Relaxed structures: CuAgGeS3

Biaxial strain was applied to CuAgGeS3 in the (001) plane. Positive strain is tensile. Indices refer to the conventional cell of the ordered crystal (Cm). The atoms and the rest of the lattice relaxed, so that the only stress is the imposed one.

CuAgGeS3 (Cm), relaxed in PBEsol (VASP):
{"group": "Cm", "cell": {"a": 12.585, "b": 3.787, "c": 5.494, "beta": 115.63}, "sites": [["Ag", "2a", 0.336, 0, 0.3505], ["Cu", "2a", 0.1633, 0.5, 0.6524], ["Ge", "2a", 0.0005, 0, 0.032], ["S", "2a", 0.015, 0.5, 0.7895], ["S", "2a", 0.1564, 0, 0.4305], ["S", "2a", 0.3289, 0.5, 0.0468]]}

CuAgGeS3 (started in Cm), relaxed in r2SCAN (GPAW):
6
Lattice="-3.7816 -0.0005 0.0004 0.0004 2.4298 -5.0596 1.8897 -6.3743 0.0232" pbc="T T T"
Ge -1.892 -4.018 -4.87
S 0.002 0.171 -4.842
Ag -1.886 -0.523 -3.261
S -1.894 -3.023 -2.895
Cu -0.003 -3.451 -1.741
S -0.002 -5.671 -1.007

CuAgGeS3 (Cm), -0.75% biaxial strain in the (001) plane, relaxed in PBEsol (VASP):
6
Lattice="-3.7585 0 0.0002 -0.0002 2.3757 -5.0038 1.8791 -6.2452 0.0166" pbc="T T T"
Ge -1.88 -3.941 -4.819
S 0.002 0.115 -4.772
Ag -1.877 -0.487 -3.238
S -1.881 -2.935 -2.845
Cu -0.003 -3.384 -1.732
S 0 -5.562 -1.033

CuAgGeS3 (Cm), -0.75% biaxial strain in the (001) plane, relaxed in r2SCAN (GPAW):
6
Lattice="-3.7527 -0.0001 0.0006 0.0005 2.4269 -5.1106 1.8759 -6.3273 0.0417" pbc="T T T"
Ge -1.877 -3.975 -4.896
S 0.003 0.171 -4.892
Ag -1.871 -0.488 -3.28
S -1.879 -2.989 -2.919
Cu -0.003 -3.424 -1.749
S -0.002 -5.63 -0.995

CuAgGeS3 (Cm), -1.5% biaxial strain in the (001) plane, relaxed in PBEsol (VASP):
{"group": "Cm", "cell": {"a": 12.396, "b": 3.73, "c": 5.585, "beta": 115.5}, "sites": [["Ag", "2a", 0.3393, 0, 0.3528], ["Cu", "2a", 0.1624, 0.5, 0.6512], ["Ge", "2a", 0.0009, 0, 0.0347], ["S", "2a", 0.0145, 0.5, 0.7912], ["S", "2a", 0.1565, 0, 0.4281], ["S", "2a", 0.3264, 0.5, 0.0438]]}

CuAgGeS3 (Cm), -1.5% biaxial strain in the (001) plane, relaxed in r2SCAN (GPAW):
6
Lattice="-3.7243 -0.0001 0.0005 0.0003 2.4253 -5.1617 1.8617 -6.2795 0.0618" pbc="T T T"
Ge -1.863 -3.929 -4.92
S 0.001 0.172 -4.94
Ag -1.859 -0.453 -3.301
S -1.864 -2.953 -2.941
Cu -0.002 -3.399 -1.756
S -0.001 -5.589 -0.981

CuAgGeS3 (Cm), -2.25% biaxial strain in the (001) plane, relaxed in PBEsol (VASP):
6
Lattice="-3.7017 0 0.0001 -0.0002 2.3757 -5.1097 1.8507 -6.149 0.0614" pbc="T T T"
Ge -1.851 -3.844 -4.865
S -0.001 0.125 -4.871
Ag -1.852 -0.419 -3.284
S -1.851 -2.861 -2.885
Cu 0 -3.33 -1.744
S 0 -5.48 -1.002

CuAgGeS3 (Cm), -2.25% biaxial strain in the (001) plane, relaxed in r2SCAN (GPAW):
6
Lattice="-3.696 -0.0001 0.0004 0.0002 2.4237 -5.2135 1.8475 -6.23 0.0826" pbc="T T T"
S 0.001 0.175 -4.989
Ge -1.849 -3.881 -4.944
Ag -1.845 -0.419 -3.324
S -1.85 -2.915 -2.962
Cu -0.002 -3.371 -1.763
S -0.001 -5.547 -0.966

CuAgGeS3 (Cm), -2.25% biaxial strain in the (001) plane, other dimensions held, relaxed in PBEsol (VASP):
{"group": "Cm", "cell": {"a": 12.302, "b": 3.702, "c": 5.471, "beta": 115.13}, "sites": [["Ag", "2a", 0.3398, 0, 0.3553], ["Cu", "2a", 0.1628, 0.5, 0.651], ["Ge", "2a", 0.0003, 0, 0.0338], ["S", "2a", 0.0147, 0.5, 0.7899], ["S", "2a", 0.1566, 0, 0.4276], ["S", "2a", 0.3258, 0.5, 0.0443]]}

CuAgGeS3 (Cm), -2.25% biaxial strain in the (001) plane, other dimensions held, relaxed in r2SCAN (GPAW):
6
Lattice="-3.696 -0.0001 0.0003 0.0001 2.3758 -5.059 1.8475 -6.2316 0.0228" pbc="T T T"
Ge 1.846 -3.932 -4.865
S 0.002 0.133 -4.852
Ag -1.844 -0.472 -3.235
S -1.851 -2.945 -2.909
Cu -0.003 -3.379 -1.745
S -0.002 -5.546 -1.011
